Relaxed structures: HgZnSeTe

Films of HgZnSeTe with (11-20) faces were cut to different thicknesses. Each has the bulk's composition, and bare surfaces. Indices refer to the conventional cell of the ordered crystal (P3m1). The in-plane lattice was held at the bulk's, and all atoms relaxed.

The (11-20) surface of HgZnSeTe (P3m1), 4.3 Å film, relaxed in r2SCAN (VASP):
8
Lattice="7.1158 0 0 0 7.5152 0 0 0 15.1545" pbc="T T F"
Te 6.209 1.167 6.267
Se 2.392 6.332 6.315
Hg 3.644 0.98 7.245
Zn 0.209 6.552 7.239
Zn 0.209 2.794 7.916
Hg 3.644 4.738 7.91
Se 2.392 2.574 8.84
Te 6.209 4.924 8.887

The (11-20) surface of HgZnSeTe (P3m1), 6.5 Å film, relaxed in r2SCAN (VASP):
12
Lattice="7.1158 0 0 0 7.5152 0 0 0 17.3091" pbc="T T F"
Te 6.316 1.429 6.335
Se 2.443 6.127 6.334
Hg 3.722 0.802 6.901
Zn 0.227 6.68 6.99
Zn 0.004 2.438 8.655
Se 2.477 2.47 8.655
Te 6.189 5.018 8.655
Hg 3.274 5.09 8.655
Zn 0.227 6.68 10.319
Hg 3.722 0.802 10.408
Te 6.316 1.429 10.974
Se 2.443 6.127 10.975

The (11-20) surface of HgZnSeTe (P3m1), 8.6 Å film, relaxed in r2SCAN (VASP):
16
Lattice="7.1158 0 0 0 7.5152 0 0 0 19.4636" pbc="T T F"
Te 6.307 1.36 6.298
Se 2.465 6.198 6.292
Hg 3.722 0.852 7.033
Zn 0.27 6.668 7.062
Zn 0.011 2.458 8.535
Hg 3.411 5.03 8.459
Se 2.473 2.495 8.71
Te 6.246 4.998 8.7
Te 6.246 1.241 10.763
Se 2.473 6.253 10.753
Zn 0.011 6.216 10.928
Hg 3.411 1.273 11.005
Zn 0.27 2.911 12.402
Hg 3.722 4.61 12.43
Se 2.465 2.44 13.172
Te 6.307 5.118 13.165
